Relaxed structures: Ag2Cu5

Films of Ag2Cu5 were cut with (0001) or (10-11) faces. Each has the bulk's composition, and bare surfaces. The in-plane lattice was held at the bulk's, and all atoms relaxed.

The (0001) surface of Ag2Cu5 (R-3m), 14.8 Å film, relaxed in r2SCAN:
7
Lattice="2.6882 0 0 -1.3441 2.328 0 0 0 25.2901" pbc="T T F"
Ag 0 1.552 6.487
Cu 1.344 0.776 8.724
Cu 0 0 10.674
Cu 0 1.552 12.645
Cu 1.344 0.776 14.616
Cu 0 0 16.566
Ag 0 1.552 18.803

The (0001) surface of Ag2Cu5 (R-3m), 14.8 Å film, relaxed in PBEsol:
7
Lattice="2.6704 0 0 -1.3352 2.3126 0 0 0 25.2901" pbc="T T F"
Ag 0 1.542 6.518
Cu 1.335 0.771 8.73
Cu 0 0 10.678
Cu 0 1.542 12.645
Cu 1.335 0.771 14.612
Cu 0 0 16.56
Ag 0 1.542 18.773

The (10-11) surface of Ag2Cu5 (R-3m), 11.5 Å film, relaxed in r2SCAN:
35
Lattice="2.6882 0 0 -1.3441 14.8987 0 0 0 24.1859" pbc="T T F"
Ag 0 8.071 6.515
Cu 1.344 10.304 7.115
Cu 0 1.571 7.323
Ag 1.344 5.692 7.454
Cu 0 14.495 7.866
Cu 1.344 12.495 8.385
Cu 0 3.655 8.625
Ag 1.344 8.246 9.057
Cu 0 10.554 9.12
Cu 1.344 1.68 9.354
Ag 0 5.885 10.027
Cu 1.344 14.534 9.96
Cu 0 12.545 10.57
Cu 1.344 3.686 10.84
Cu 1.344 10.538 11.207
Cu 0 1.653 11.473
Ag 0 8.283 11.607
Cu 0 14.535 12.093
Ag 1.344 5.888 12.579
Cu 1.344 12.518 12.712
Cu 0 3.633 12.979
Cu 0 10.485 13.346
Cu 1.344 1.626 13.616
Ag 1.344 8.287 14.159
Cu 1.344 14.536 14.226
Cu 0 12.491 14.832
Cu 1.344 3.617 15.066
Ag 0 5.925 15.129
Cu 1.344 10.516 15.561
Cu 0 1.677 15.801
Cu 0 14.575 16.32
Ag 0 8.479 16.732
Cu 1.344 12.6 16.863
Cu 0 3.867 17.071
Ag 1.344 6.1 17.67

The (10-11) surface of Ag2Cu5 (R-3m), 11.5 Å film, relaxed in PBEsol:
35
Lattice="2.6704 0 0 -1.3352 14.8007 0 0 0 24.1859" pbc="T T F"
Ag 0 8.058 6.6
Cu 1.335 10.283 7.1
Cu 0 1.616 7.33
Ag 1.335 5.715 7.511
Cu 0 14.445 7.865
Cu 1.335 12.449 8.38
Cu 0 3.678 8.639
Ag 1.335 8.225 9.108
Cu 0 10.507 9.101
Cu 1.335 1.703 9.365
Ag 0 5.877 10.042
Cu 1.335 14.461 9.962
Cu 0 12.469 10.567
Cu 1.335 3.693 10.854
Cu 1.335 10.455 11.186
Cu 0 1.661 11.482
Ag 0 8.224 11.627
Cu 0 14.439 12.093
Ag 1.335 5.854 12.559
Cu 1.335 12.417 12.704
Cu 0 3.623 13
Cu 0 10.385 13.332
Cu 1.335 1.609 13.619
Ag 1.335 8.201 14.144
Cu 1.335 14.418 14.224
Cu 0 12.375 14.821
Cu 1.335 3.571 15.085
Ag 0 5.853 15.078
Cu 1.335 10.4 15.547
Cu 0 1.629 15.806
Cu 0 14.434 16.321
Ag 0 8.363 16.674
Cu 1.335 12.462 16.856
Cu 0 3.795 17.086
Ag 1.335 6.02 17.586
